Tetragonal RbH8GaN4 from first principles

This crystal was derived from RbH8AlN4 (P4/n) by replacing Al by Ga.

How was it computed?
VASP relaxed the cell in PBEsol, with PBE PAW potentials (H, N, Ga_d, Rb_sv), a 520 eV cutoff, Gaussian smearing of 0.02 eV. A copy was also relaxed with the machine-learned potential SevenNet-l3i5+D3(BJ).

Computing times, on virtual CPUs of a shared server
Method | k-points | One run
PBEsol (VASP) | 3×3×4 | 2 min on 1 CPU
SevenNet-l3i5+D3(BJ) | n/a | 1.8 s on 1 CPU
One run is the wall time to compute the 28-atom cell from scratch, at fixed geometry with those k-points, plus any analysis of its bands, orbitals and charges, which differs between methods.

What does the calculation predict?
Property | PBEsol | SevenNet-l3i5+D3(BJ)
Band gap (eV) | 3.10 | n/a
Formation energy (eV/atom) | −0.447 | −0.436
Volume per atom (Å³) | 9.79 | 10.27
Bulk modulus (GPa) | n/a | 14
Harmonic-mean electron mass (m_e) | 0.404 | n/a

In PBEsol the gap is indirect; the valence edge is mainly N p.

What is known of its stability?
At 0 K, SevenNet-l3i5+D3(BJ) finds no imaginary vibration in a supercell of 56 atoms.

Where are the atoms?
{"space_group": "P4/n (No. 85, origin choice 1)", "abc_angstrom": [7.258, 7.258, 5.206], "angles": [90, 90, 90], "sites": [["H", "8g", 0.1819, 0.0317, 0.4014], ["H", "8g", 0.2859, 0.1709, 0.1924], ["N", "8g", 0.1615, 0.114, 0.243], ["Ga", "2a", 0, 0, 0], ["Rb", "2c", 0, 0.5, 0.2617]]}

Ga has 4 N at 1.91 Å.